Computed properties of NiPTe3 (C2/m)

NiPTe3 was modelled from NiPS3 (C2/m) by replacing S by Te.

rev-vdW-DF2: plane-wave DFT (VASP), gave the structure

Computing times, on virtual CPUs of a shared server
Method | k-points | One run
rev-vdW-DF2 (VASP) | 6×6×5 | not given
r2SCAN (GPAW) | 6×6×5 | 4.2 min on 8 CPUs
One run is the wall time to compute the 10-atom cell from scratch, at fixed geometry with those k-points, plus any analysis of its bands, orbitals and charges, which differs between methods.

The density of states is a broadened average over interpolated bands, and can be 20% or more from the value at the Fermi level itself. The properties listed below are for a state with no moment on Ni. The formation energy's elemental references include orthorhombic P.

data_NiPTe3
_symmetry_space_group_name_H-M 'C2/m'
_symmetry_Int_Tables_number 12
_cell_length_a 7.011
_cell_length_b 11.42
_cell_length_c 6.565
_cell_angle_alpha 90
_cell_angle_beta 109.47
_cell_angle_gamma 90
loop_
_atom_site_label
_atom_site_fract_x
_atom_site_fract_y
_atom_site_fract_z
P1 0.0495 0 0.1794
Te1 0.2689 0.1882 0.2392
Te2 0.6673 0 0.2659
Ni1 0 0.3334 0

Formation energy (eV/atom): rev-vdW-DF2 gives −0.006
Volume per atom (Å³): rev-vdW-DF2 gives 24.78
Density of states at E_F (states/eV per atom): rev-vdW-DF2 gives 0.64

It has no band gap in rev-vdW-DF2, and the states at the Fermi level are mainly Te p and Ni d.